Computed properties of SnAu2InBi (P3m1)

SnAu2InBi was built from PdAu2InBi (P3m1; itself made from Au3In2 by substitution) by replacing Pd by Sn.

r2SCAN: meta-GGA DFT (our DFT code), gave the structure
PBEsol: plane-wave DFT (our DFT code), relaxed for itself
MACE-MPA-0: machine-learned potential, relaxed for itself
r2SCAN+rVV10: meta-GGA DFT (our DFT code), relaxed for itself

Computing times, on virtual CPUs of a shared AMD EPYC server
Method | k-points | One run
r2SCAN (our DFT code) | 8×8×2 | 2.1 min on 1 CPU
PBEsol (our DFT code) | 8×8×2 | 56 s on 1 CPU
OFR2 (VASP) | 8×8×2 | not given
r2SCAN+rVV10 (our DFT code) | 8×8×2 | 58 s on 1 CPU
HSE06 (our DFT code) | 8×8×2 | 2.8 min on 8 CPUs
HISS (our DFT code) | 8×8×2 | 2.7 min on 8 CPUs
MACE-MPA-0 | n/a | under 1 s on 1 CPU
One run is the wall time to compute the 10-atom cell from scratch, at fixed geometry with those k-points, plus any analysis of its bands, orbitals and charges, which differs between methods.

An atom moved by 1.8 Å as the cell relaxed, so its bonds may not be those that it was built with. A machine-learned potential finds that this structure, once disturbed, distorts and gains at least 15 meV per atom. The density of states is a broadened average over interpolated bands, and can be 20% or more from the value at the Fermi level itself.

The crystal is trigonal (P3m1). Its primitive cell in fractional coordinates:
a, b, c = 4.613, 4.613, 15.291 Å; α, β, γ = 90°, 90°, 120°
Sn 0 0 0.1852
Sn 0.6667 0.3333 0.4414
In 0 0 0.6575
In 0.6667 0.3333 0.796
Au 0 0 0.3614
Au 0.6667 0.3333 0.1228
Au 0.6667 0.3333 0.6159
Au 0.3333 0.6667 0.3933
Bi 0.3333 0.6667 0.0425
Bi 0 0 0.8841

Property | r2SCAN | PBEsol | MACE-MPA-0 | r2SCAN+rVV10
Formation energy (eV/atom) | −0.031 | −0.012 | −0.061 | 0.002
Volume per atom (Å³) | 28.18 | 27.39 | 29.19 | 27.54
Bulk modulus (GPa) | n/a | n/a | 37 | n/a
Density of states at E_F (states/eV per atom) | 0.35 | 0.39 | n/a | 0.36

It has no band gap in r2SCAN. It has none in HSE06 or HISS either.

At 0 K, MACE-MPA-0 finds no imaginary vibration in a supercell of 40 atoms.